Monoclinic InGa3N2As2 from first principles

This crystal was modelled from InGa3N2P2 (Cm; itself made from GaN by substitution) by replacing P by As.

How was it computed?
We optimised the atoms and lattice with plane-wave PBE, keeping the symmetry. For comparison we relaxed it with the machine-learned potential MACE-MPA-0.

Computing times, on virtual CPUs of a shared Intel Xeon (Granite Rapids) server
Method | k-points | One run
PBE | 7×7×4 | 2.4 min on 1 CPU
r2SCAN+SOC | 7×7×4 | 9.6 min on 2 CPUs
HSE06 | 4×4×2 | 3 min on 2 CPUs
MACE-MPA-0 | n/a | under 1 s on 1 CPU
One run is the wall time to compute the 8-atom cell from scratch, at fixed geometry with those k-points, plus any analysis of its bands, orbitals and charges, which differs between methods.

Where are the atoms?
The crystal is monoclinic (Cm). Its primitive cell in extended XYZ format, in Å:
8
Lattice="6.0223 -1.8733 -0.0052 6.0223 1.8733 -0.0052 -1.1006 0 6.4092" pbc="T T T"
N 0.076 0 4.671
N 8.714 0 5.88
As 6.538 0 1.048
As 3.208 0 2.832
Ga 10.73 0 6.127
Ga 8.961 0 1.276
Ga 2.02 0 5.041
In 5.715 0 3.525

In has 2 As at 2.60 to 2.61 and 2 N at 2.23 Å.

What is known of its stability?
At 0 K, PBE finds no imaginary vibration at the zone centre.

What does the calculation predict?
Property | PBE | MACE-MPA-0
Formation energy (eV/atom) | −0.106 | −0.147
Volume per atom (Å³) | 18.07 | 18.18
Bulk modulus (GPa) | 88 | 70

It has no band gap in PBE.